Computed properties of Ca4Sc4Ga2O13 (I-42m)

Ca4Sc4Ga2O13 was derived from Ca4Al6O13 (I-43m) by replacing Al by Sc, then replacing 33.3% of the Sc by Ga in an ordered pattern.

How was it computed?
r2SCAN: meta-GGA DFT (our DFT code), gave the structure
HSE06: hybrid DFT (our DFT code), at the r2SCAN geometry
PBEsol: plane-wave DFT (our DFT code), relaxed for itself
CAM-B3LYP: hybrid DFT (VASP), at the r2SCAN geometry

Computing times, on virtual CPUs of a shared AMD EPYC server
Method | k-points | One run
r2SCAN (our DFT code) | 4×4×4 | 77 s on 1 CPU
PBEsol (our DFT code) | 4×4×4 | 52 s on 1 CPU
CAM-B3LYP (VASP) | 2×2×2 | not given
HSE06 (our DFT code) | 2×2×2 | 64 s on 1 CPU
One run is the wall time to compute the 23-atom cell from scratch, at fixed geometry with those k-points, plus any analysis of its bands, orbitals and charges, which differs between methods.

CAM-B3LYP is a long-range-corrected hybrid that was made for molecules, and leaves out a solid's screening. CAM-B3LYP typically makes a semiconductor's gap 2.5 eV too wide.

Where are the atoms?
Tetragonal, I-42m (No. 121), with a = 9.175 Å, c = 9.389 Å
O 2a (0, 0, 0), 8i (0.137, 0.137, 0.393), 16j (0.121, 0.388, 0.138)
Sc 8g (0.239, 1/2, 0)
Ga 4d (0, 1/2, 1/4)
Ca 8i (0.144, 0.144, 0.152)

Ca has 4 O at 2.24 to 2.36 Å; Sc has 4 O at 1.97 to 1.98 Å; Ga has 4 O at 1.84 Å.

What does the calculation predict?
Property | Method and value
Band gap (eV) | r2SCAN gives 3.96, HSE06 gives 5.00, PBEsol gives 3.48, CAM-B3LYP gives 8.04
Formation energy (eV/atom) | r2SCAN gives −3.082, PBEsol gives −2.901
Volume per atom (Å³) | r2SCAN gives 17.18, PBEsol gives 16.97
Mean static permittivity | r2SCAN gives 6.8, PBEsol gives 7.1
Bulk modulus (GPa) | PBEsol gives 81
Harmonic-mean electron mass (m_e) | r2SCAN gives 0.500, PBEsol gives 0.495
Mean electronic permittivity | r2SCAN gives 2.96, PBEsol gives 3.17

In r2SCAN the gap is direct; the valence edge is mainly O p.

What is known of its stability?
At 0 K, r2SCAN finds no imaginary vibration at the zone centre. Its r2SCAN energy of mixing from Ca4Sc6O13 and Ca4Ga6O13 in the I-43m structure is +3 meV/atom.